Orthorhombic Al3B5N8 from first principles

The starting structure is that of BN (P6_3/mmc), with 3/8 of the B replaced by Al in one ordered arrangement.

The geometry is from rev-vdW-DF2 (VASP, 520 eV cutoff) under symmetry constraints. Single-point runs followed with the hybrid PBE0@PBE (GPAW) and r2SCAN (VASP).

Computing times, on virtual CPUs of a shared server
Method | k-points | One run
rev-vdW-DF2 (VASP) | 6×5×6 | not given
r2SCAN (VASP) | 6×5×6 | not given
PBE0@PBE (GPAW) | 3×3×4 | 3.9 min on 4 CPUs
One run is the wall time to compute the 16-atom cell from scratch, at fixed geometry with those k-points, plus any analysis of its bands, orbitals and charges, which differs between methods.

A machine-learned potential finds that this structure, once disturbed, distorts and gains at least 138 meV per atom. The PBE0@PBE k-mesh misses a band edge, which was reached by a step of 0.08 eV along the rev-vdW-DF2 bands.

The crystal is orthorhombic (Pmm2). Its primitive cell in POSCAR format:
Al3B5N8
1.0
5.4472 0 0
0 6.535 0
0 0 4.8243
B N Al
5 8 3
Direct
0.7395 0.5 0.0048
0.5 0 0.494
0.5 0.5 0.5269
0.2605 0.5 0.0048
0 0 0.4929
0.5 0.5 0.188
0.5 0 0.7823
0.2794 0.5 0.6977
0.2496 0 0.356
0 0.5 0.1271
0 0 0.7819
0.7206 0.5 0.6977
0.7504 0 0.356
0.7497 0 0.9935
0.2503 0 0.9935
0 0.5 0.5032

Al has 3 N at 1.70 to 1.81 Å; B has 3 N at 1.39 to 1.63 Å.

Band gap (eV): rev-vdW-DF2 gives 2.74, PBE0@PBE gives 4.97, r2SCAN gives 3.28
Formation energy (eV/atom): rev-vdW-DF2 gives −0.966
Volume per atom (Å³): rev-vdW-DF2 gives 10.73
Harmonic-mean electron mass (m_e): rev-vdW-DF2 gives 0.682

In rev-vdW-DF2 the gap is indirect; the valence edge is mainly N p; the conduction edge is mainly B p.